Relaxed structures: Ca2ZnNSb

One point defect at a time was put into Ca2ZnNSb: Zn-on-Ca antisite; Zn vacancy. The perfect cell has 30 atoms. Its lattice was held, and the atoms relaxed.

Ca2ZnNSb (P4/mmm), relaxed in r2SCAN (VASP):
{"group": "P4/mmm", "cell": {"a": 5.006, "c": 4.027}, "sites": [["Ca", "2e", 0, 0.5, 0.5], ["N", "1b", 0, 0, 0.5], ["Sb", "1c", 0.5, 0.5, 0], ["Zn", "1a", 0, 0, 0]]}

A neutral Zn-on-Ca antisite in Ca2ZnNSb (P4/mmm), 30-atom cell, relaxed in r2SCAN (VASP):
{"group": "Fmm2", "cell": {"a": 10.012, "b": 24.161, "c": 10.012}, "sites": [["Ca", "4a", 0, 0, 0.6748], ["Ca", "8c", 0, 0.1626, 0.6651], ["Ca", "8c", 0, 0.1715, 0.1661], ["Ca", "8d", 0.2438, 0, 0.4236], ["Ca", "16e", 0.2476, 0.1658, 0.4187], ["N", "4a", 0, 0, 0.4394], ["N", "4a", 0, 0, 0.9248], ["N", "8c", 0, 0.166, 0.4189], ["N", "8c", 0, 0.1664, 0.9151], ["Sb", "8b", 0.25, 0.25, 0.169], ["Sb", "16e", 0.2288, 0.0812, 0.1731], ["Zn", "4a", 0, 0, 0.1326], ["Zn", "8c", 0, 0.0787, 0.3717], ["Zn", "8c", 0, 0.0841, 0.9368], ["Zn", "8c", 0, 0.2498, 0.413]]}

A neutral Zn-on-Ca antisite in Ca2ZnNSb (P4/mmm), 30-atom cell, relaxed in PBEsol (VASP):
{"group": "Fmm2", "cell": {"a": 9.894, "b": 24.003, "c": 9.894}, "sites": [["Ca", "4a", 0, 0, 0.6749], ["Ca", "8c", 0, 0.1624, 0.6653], ["Ca", "8c", 0, 0.1714, 0.166], ["Ca", "8d", 0.2443, 0, 0.4227], ["Ca", "16e", 0.248, 0.1657, 0.4183], ["N", "4a", 0, 0, 0.439], ["N", "4a", 0, 0, 0.9248], ["N", "8c", 0, 0.1655, 0.4188], ["N", "8c", 0, 0.1665, 0.915], ["Sb", "8b", 0.25, 0.25, 0.1684], ["Sb", "16e", 0.2291, 0.0811, 0.172], ["Zn", "4a", 0, 0, 0.1359], ["Zn", "8c", 0, 0.0792, 0.3738], ["Zn", "8c", 0, 0.084, 0.9369], ["Zn", "8c", 0, 0.2495, 0.4142]]}

A neutral Zn vacancy in Ca2ZnNSb (P4/mmm), 30-atom cell, relaxed in r2SCAN (VASP):
{"group": "I4/mmm", "cell": {"a": 7.079, "c": 24.161}, "sites": [["Ca", "8f", 0.25, 0.25, 0.25], ["Ca", "16m", 0.24, 0.24, 0.083], ["N", "4e", 0, 0, 0.0972], ["N", "4e", 0, 0, 0.255], ["N", "4e", 0, 0, 0.4176], ["Sb", "4c", 0, 0.5, 0], ["Sb", "8g", 0, 0.5, 0.1676], ["Zn", "2b", 0, 0, 0.5], ["Zn", "4e", 0, 0, 0.1743], ["Zn", "4e", 0, 0, 0.3367]]}

A neutral Zn vacancy in Ca2ZnNSb (P4/mmm), 30-atom cell, relaxed in PBEsol (VASP):
{"group": "I4/mmm", "cell": {"a": 6.996, "c": 24.003}, "sites": [["Ca", "8f", 0.25, 0.25, 0.25], ["Ca", "16m", 0.2406, 0.2406, 0.0828], ["N", "4e", 0, 0, 0.0959], ["N", "4e", 0, 0, 0.2543], ["N", "4e", 0, 0, 0.4175], ["Sb", "4c", 0, 0.5, 0], ["Sb", "8g", 0, 0.5, 0.1673], ["Zn", "2b", 0, 0, 0.5], ["Zn", "4e", 0, 0, 0.1734], ["Zn", "4e", 0, 0, 0.3362]]}
